Relaxed structures: AgAl3

In AgAl3, every Ag atom was replaced by Cu or Ir. Each began in the structure of AgAl3, and the atoms and the lattice relaxed within its symmetry.

AgAl3 (P2/c), relaxed in r2SCAN (our DFT code):
{"group": "P2/c", "cell": {"a": 4.969, "b": 5.766, "c": 4.871, "beta": 110.27}, "sites": [["Ag", "2e", 0, 0.1373, 0.75], ["Al", "2e", 0, 0.3711, 0.25], ["Al", "2f", 0.5, 0.1269, 0.25], ["Al", "2f", 0.5, 0.3786, 0.75]]}

AgAl3 (P2/c), relaxed in PBEsol (our DFT code):
{"group": "P2/c", "cell": {"a": 4.972, "b": 5.754, "c": 4.87, "beta": 110.47}, "sites": [["Ag", "2e", 0, 0.1379, 0.75], ["Al", "2e", 0, 0.3682, 0.25], ["Al", "2f", 0.5, 0.1254, 0.25], ["Al", "2f", 0.5, 0.3783, 0.75]]}

AgAl3 (P2/c), relaxed in OFR2 (VASP):
{"group": "P2/c", "cell": {"a": 4.953, "b": 5.743, "c": 4.853, "beta": 110.3}, "sites": [["Ag", "2e", 0, 0.1373, 0.75], ["Al", "2e", 0, 0.3696, 0.25], ["Al", "2f", 0.5, 0.126, 0.25], ["Al", "2f", 0.5, 0.3783, 0.75]]}

CuAl3 (P2/c), relaxed in r2SCAN (our DFT code):
{"group": "P2/c", "cell": {"a": 4.762, "b": 5.538, "c": 4.745, "beta": 110.13}, "sites": [["Al", "2e", 0, 0.36, 0.25], ["Al", "2f", 0.5, 0.1177, 0.25], ["Al", "2f", 0.5, 0.3733, 0.75], ["Cu", "2e", 0, 0.1329, 0.75]]}

CuAl3 (P2/c), relaxed in PBEsol (our DFT code):
{"group": "P2/c", "cell": {"a": 4.764, "b": 5.551, "c": 4.749, "beta": 110.21}, "sites": [["Al", "2e", 0, 0.358, 0.25], ["Al", "2f", 0.5, 0.1168, 0.25], ["Al", "2f", 0.5, 0.3731, 0.75], ["Cu", "2e", 0, 0.1327, 0.75]]}

IrAl3 (P2/c), relaxed in r2SCAN (our DFT code):
{"group": "P2/c", "cell": {"a": 4.594, "b": 5.378, "c": 4.935, "beta": 108.75}, "sites": [["Al", "2e", 0, 0.3528, 0.25], ["Al", "2f", 0.5, 0.1128, 0.25], ["Al", "2f", 0.5, 0.3788, 0.75], ["Ir", "2e", 0, 0.1523, 0.75]]}

IrAl3 (P2/c), relaxed in PBEsol (our DFT code):
{"group": "P2/c", "cell": {"a": 4.591, "b": 5.373, "c": 4.939, "beta": 108.67}, "sites": [["Al", "2e", 0, 0.3523, 0.25], ["Al", "2f", 0.5, 0.1123, 0.25], ["Al", "2f", 0.5, 0.3789, 0.75], ["Ir", "2e", 0, 0.1511, 0.75]]}

IrAl3 (P2/c), relaxed in OFR2 (VASP):
{"group": "P2/c", "cell": {"a": 4.588, "b": 5.372, "c": 4.922, "beta": 108.86}, "sites": [["Al", "2e", 0, 0.3521, 0.25], ["Al", "2f", 0.5, 0.1132, 0.25], ["Al", "2f", 0.5, 0.379, 0.75], ["Ir", "2e", 0, 0.1522, 0.75]]}

IrAl3 (P2/c), held on the lattice of AgAl3, relaxed in r2SCAN (our DFT code):
{"group": "P2/c", "cell": {"a": 4.968, "b": 5.766, "c": 4.871, "beta": 110.26}, "sites": [["Al", "2e", 0, 0.3544, 0.25], ["Al", "2f", 0.5, 0.1201, 0.25], ["Al", "2f", 0.5, 0.3686, 0.75], ["Ir", "2e", 0, 0.1694, 0.75]]}

IrAl3 (P2/c), held on the lattice of AgAl3, relaxed in PBEsol (our DFT code):
{"group": "P2/c", "cell": {"a": 4.972, "b": 5.756, "c": 4.87, "beta": 110.5}, "sites": [["Al", "2e", 0, 0.3516, 0.25], ["Al", "2f", 0.5, 0.1192, 0.25], ["Al", "2f", 0.5, 0.369, 0.75], ["Ir", "2e", 0, 0.1668, 0.75]]}
